Relaxed structures: Cr2NiAu

A uniaxial stress strained Cr2NiAu along [110]. Positive strain is tensile. Indices refer to the conventional cell of the ordered crystal (P4/mmm). On the tetragonal axes of the simpler crystal in which Au and Ni aren't told apart, [110] is of the type <100>. The atoms and the rest of the lattice relaxed, so that the only stress is the imposed one.

Cr2NiAu (P4/mmm), spin-polarized, unstable to distortion according to a learned potential, relaxed in r2SCAN (VASP):
{"group": "P4/mmm", "cell": {"a": 3.787, "c": 3.925}, "sites": [["Au", "1c", 0.5, 0.5, 0], ["Cr", "2e", 0, 0.5, 0.5], ["Ni", "1a", 0, 0, 0]]}

Cr2NiAu (P4/mmm), spin-polarized, unstable to distortion according to a learned potential, relaxed in HSE06 (our DFT code) (doubtful):
{"group": "P4/mmm", "cell": {"a": 3.897, "c": 4.038}, "sites": [["Au", "1c", 0.5, 0.5, 0], ["Cr", "2e", 0, 0.5, 0.5], ["Ni", "1a", 0, 0, 0]]}

Cr2NiAu (P4/mmm), -1.2% uniaxial strain along [110], spin-polarized, relaxed in PBEsol (our DFT code):
{"group": "Cmmm", "cell": {"a": 5.055, "b": 5.119, "c": 3.928}, "sites": [["Au", "2b", 0, 0.5, 0], ["Cr", "4f", 0.25, 0.25, 0.5], ["Ni", "2a", 0, 0, 0]]}

Cr2NiAu (P4/mmm), -1.2% uniaxial strain along [110], spin-polarized, relaxed in r2SCAN (VASP):
{"group": "Cmmm", "cell": {"a": 5.291, "b": 5.345, "c": 3.953}, "sites": [["Au", "2b", 0, 0.5, 0], ["Cr", "4f", 0.25, 0.25, 0.5], ["Ni", "2a", 0, 0, 0]]}

Cr2NiAu (P4/mmm), -1.2% uniaxial strain along [110], spin-polarized, relaxed in HSE06 (our DFT code) (doubtful):
{"group": "Cmmm", "cell": {"a": 5.444, "b": 5.533, "c": 4.058}, "sites": [["Au", "2b", 0, 0.5, 0], ["Cr", "4f", 0.25, 0.25, 0.5], ["Ni", "2a", 0, 0, 0]]}

Cr2NiAu (P4/mmm), +1.2% uniaxial strain along [110], spin-polarized, relaxed in PBEsol (our DFT code):
{"group": "Cmmm", "cell": {"a": 5.115, "b": 5.178, "c": 3.893}, "sites": [["Au", "2b", 0, 0.5, 0], ["Cr", "4f", 0.25, 0.25, 0.5], ["Ni", "2a", 0, 0, 0]]}

Cr2NiAu (P4/mmm), +1.2% uniaxial strain along [110], spin-polarized, relaxed in r2SCAN (VASP):
{"group": "Cmmm", "cell": {"a": 5.363, "b": 5.42, "c": 3.898}, "sites": [["Au", "2b", 0, 0.5, 0], ["Cr", "4f", 0.25, 0.25, 0.5], ["Ni", "2a", 0, 0, 0]]}

Cr2NiAu (P4/mmm), +1.2% uniaxial strain along [110], spin-polarized, relaxed in HSE06 (our DFT code) (doubtful):
{"group": "Cmmm", "cell": {"a": 5.489, "b": 5.576, "c": 4.022}, "sites": [["Au", "2b", 0, 0.5, 0], ["Cr", "4f", 0.25, 0.25, 0.5], ["Ni", "2a", 0, 0, 0]]}

Cr2NiAu (P4/mmm), +2.4% uniaxial strain along [110], spin-polarized, relaxed in PBEsol (our DFT code):
{"group": "Cmmm", "cell": {"a": 5.114, "b": 5.239, "c": 3.875}, "sites": [["Au", "2b", 0, 0.5, 0], ["Cr", "4f", 0.25, 0.25, 0.5], ["Ni", "2a", 0, 0, 0]]}

Cr2NiAu (P4/mmm), +2.4% uniaxial strain along [110], spin-polarized, relaxed in r2SCAN (VASP):
{"group": "Cmmm", "cell": {"a": 5.368, "b": 5.484, "c": 3.873}, "sites": [["Au", "2b", 0, 0.5, 0], ["Cr", "4f", 0.25, 0.25, 0.5], ["Ni", "2a", 0, 0, 0]]}

Cr2NiAu (P4/mmm), +2.4% uniaxial strain along [110], spin-polarized, relaxed in HSE06 (our DFT code) (doubtful):
{"group": "Cmmm", "cell": {"a": 5.483, "b": 5.642, "c": 4.0}, "sites": [["Au", "2b", 0, 0.5, 0], ["Cr", "4f", 0.25, 0.25, 0.5], ["Ni", "2a", 0, 0, 0]]}

Cr2NiAu (P4/mmm), +2.4% uniaxial strain along [110], other dimensions held, spin-polarized, relaxed in PBEsol (our DFT code):
{"group": "Cmmm", "cell": {"a": 5.117, "b": 5.239, "c": 3.91}, "sites": [["Au", "2b", 0, 0.5, 0], ["Cr", "4f", 0.25, 0.25, 0.5], ["Ni", "2a", 0, 0, 0]]}

Cr2NiAu (P4/mmm), +2.4% uniaxial strain along [110], other dimensions held, spin-polarized, relaxed in r2SCAN (VASP):
{"group": "Cmmm", "cell": {"a": 5.355, "b": 5.484, "c": 3.925}, "sites": [["Au", "2b", 0, 0.5, 0], ["Cr", "4f", 0.25, 0.25, 0.5], ["Ni", "2a", 0, 0, 0]]}

Cr2NiAu (P4/mmm), +2.4% uniaxial strain along [110], other dimensions held, spin-polarized, relaxed in HSE06 (our DFT code) (doubtful):
{"group": "Cmmm", "cell": {"a": 5.51, "b": 5.642, "c": 4.041}, "sites": [["Au", "2b", 0, 0.5, 0], ["Cr", "4f", 0.25, 0.25, 0.5], ["Ni", "2a", 0, 0, 0]]}
